Orthorhombic P2WO6 from first principles

This crystal was built from Sb2WO6 (Aea2; itself made from Bi2WO6 by substitution) by replacing Sb by P.

How was it computed?
LDA: plane-wave DFT, gave the structure

Computing times, on virtual CPUs of a shared Intel Xeon (Granite Rapids) server
Method | k-points | One run
LDA | 4×4×4 | 1.8 min on 1 CPU
One run is the wall time to compute the 18-atom cell from scratch, at fixed geometry with those k-points, plus any analysis of its bands, orbitals and charges, which differs between methods.

The formation energy's elemental references include orthorhombic P.

What does the calculation predict?
Property | LDA
Formation energy (eV/atom) | −2.045
Volume per atom (Å³) | 13.39
Highest TO phonon at Γ (cm⁻¹) | 1044

It has no band gap in LDA. The machine-learned potential MACE-MPA-0 has no result, as it relaxes the parent to another structure.

What is known of its stability?
At 0 K, LDA finds it unstable, with imaginary vibration at the zone centre (down to 65i cm⁻¹).

Where are the atoms?
data_P2WO6
_symmetry_space_group_name_H-M 'Cmce'
_symmetry_Int_Tables_number 64
_cell_length_a 5.201
_cell_length_b 18.357
_cell_length_c 5.05
_cell_angle_alpha 90
_cell_angle_beta 90
_cell_angle_gamma 90
loop_
_atom_site_label
_atom_site_fract_x
_atom_site_fract_y
_atom_site_fract_z
O1 0 0.0959 0.1432
O2 0.25 0.4728 0.25
O3 0.25 0.2063 0.25
P1 0 0.1599 0.3653
W1 0 0 0

P has 3 O at 1.62 to 1.66 Å; W has 6 O at 1.88 to 1.90 Å.